Relaxed structures: ZrSnSe4

In a sheet of ZrSnSe4, every Zr atom was replaced by Ti, Ge or Hf. Each began in the structure of ZrSnSe4, and the atoms and the in-plane lattice relaxed within its symmetry.

A sheet of ZrSnSe4, relaxed in PBEsol (GPAW):
6
Lattice="3.7158 0 0 0 6.6666 0 0 0 16.1925" pbc="T T F"
Se 0 2.268 6.499
Se 1.858 5.537 6.513
Sn 0 0 8.096
Zr 1.858 3.333 8.096
Se 1.858 1.13 9.679
Se 0 4.399 9.694

A sheet of ZrSnSe4, relaxed in WC (SIESTA):
6
Lattice="3.7651 0 0 0 6.7069 0 0 0 16.1925" pbc="T T F"
Se 0 2.294 6.49
Se 1.883 5.561 6.492
Sn 0 0 8.096
Zr 1.883 3.353 8.096
Se 1.883 1.146 9.7
Se 0 4.413 9.703

A sheet of TiSnSe4, relaxed in WC (SIESTA):
6
Lattice="3.6345 0 0 0 6.5724 0 0 0 16.1587" pbc="T T F"
Se 0 2.284 6.529
Se 1.817 5.319 6.485
Sn 0 0 8.079
Ti 1.817 3.286 8.079
Se 0 4.288 9.63
Se 1.817 1.254 9.673

A sheet of GeSnSe4, relaxed in WC (SIESTA):
6
Lattice="3.7389 0 0 0 6.4905 0 0 0 16.1142" pbc="T T F"
Se 0 2.244 6.511
Se 1.869 5.317 6.474
Sn 0 0 8.057
Ge 1.869 3.245 8.057
Se 1.869 1.173 9.64
Se 0 4.246 9.603

A sheet of HfSnSe4, relaxed in PBEsol (GPAW):
6
Lattice="3.7145 0 0 0 6.6345 0 0 0 16.221" pbc="T T F"
Se 0 2.266 6.522
Se 1.857 5.498 6.531
Sn 0 0 8.111
Hf 1.857 3.317 8.111
Se 1.857 1.137 9.69
Se 0 4.368 9.699

A sheet of HfSnSe4, relaxed in WC (SIESTA):
6
Lattice="3.7537 0 0 0 6.6795 0 0 0 16.221" pbc="T T F"
Se 0 2.296 6.518
Se 1.877 5.519 6.513
Sn 0 0 8.111
Hf 1.877 3.34 8.111
Se 1.877 1.16 9.708
Se 0 4.384 9.703

A sheet of GeSnSe4, held on the lattice of ZrSnSe4, relaxed in PBEsol (GPAW):
6
Lattice="3.7147 0 0 0 6.6677 0 0 0 16.1925" pbc="T T F"
Se 0 2.312 6.597
Se 1.857 5.455 6.564
Sn 0 0 8.096
Ge 1.857 3.334 8.096
Se 1.857 1.212 9.629
Se 0 4.356 9.596

A sheet of GeSnSe4, held on the lattice of ZrSnSe4, relaxed in WC (SIESTA):
6
Lattice="3.7644 0 0 0 6.7079 0 0 0 16.1925" pbc="T T F"
Se 1.882 5.495 6.535
Se 0 2.319 6.57
Sn 0 0 8.096
Ge 1.882 3.354 8.096
Se 0 4.389 9.623
Se 1.882 1.213 9.658
